GaPd6Te (P4/mmm)

GaPd6Te was derived from ScPd6Te (P4/mmm) by replacing Sc by Ga.

Method
Structure relaxed by r2SCAN in our DFT code. Relaxed separately: the hybrid HSE06 (our DFT code), PBEsol (our DFT code) and the machine-learned potential PET-OMat-S.

Computing times, on virtual CPUs of a shared AMD EPYC server
Method | k-points | One run
r2SCAN (our DFT code) | 9×9×5 | 60 s on 1 CPU
PBEsol (our DFT code) | 9×9×5 | 34 s on 1 CPU
r2SCAN+SOC (our DFT code) | 9×9×5 | 60 s on 2 CPUs
r2SCAN-L (VASP) | 9×9×5 | not given
HSE06 (our DFT code) | 7×7×4 | 42 s on 4 CPUs
PET-OMat-S | n/a | under 1 s on 1 CPU
One run is the wall time to compute the 8-atom cell from scratch, at fixed geometry with those k-points, plus any analysis of its bands, orbitals and charges, which differs between methods.

A machine-learned potential finds that this structure, once disturbed, distorts and gains at least 24 meV per atom. HSE06 tends to make a metal's bands too wide and its moments too large, so a GGA is often nearer to measurement. The density of states is a broadened average over interpolated bands, and can be 20% or more from the value at the Fermi level itself.

Structure
The crystal is tetragonal (P4/mmm). Its primitive cell in POSCAR format:
GaPd6Te
1.0
3.9847 0 0
0 3.9847 0
0 0 7.8912
Ga Pd Te
1 6 1
Direct
0 0 0
0.5 0.5 0
0.5 0.5 0.5
0 0.5 0.2374
0 0.5 0.7626
0.5 0 0.2374
0.5 0 0.7626
0 0 0.5

Stability
At 0 K, PBEsol finds no imaginary vibration at the zone centre, though PET-OMat-S finds it unstable, with imaginary vibration in a supercell of 32 atoms (down to 61i cm⁻¹).

Properties
Property | r2SCAN | HSE06 | PBEsol | PET-OMat-S
Formation energy (eV/atom) | −0.335 | −0.504 | −0.359 | −0.342
Volume per atom (Å³) | 15.66 | 15.57 | 15.27 | 16.04
Bulk modulus (GPa) | 159 | 159 | 175 | 129
Density of states at E_F (states/eV per atom) | 0.51 | 0.33 | 0.58 | n/a
Shear modulus (GPa) | 43 | 47 | 50 | 28
Debye temperature from elasticity (K) | 264 | 276 | 284 | 213
Highest phonon at Γ (cm⁻¹) | n/a | 210 | 214 | 195

It has no band gap in r2SCAN, and the states at the Fermi level are mainly Pd d. It has none in HSE06 either.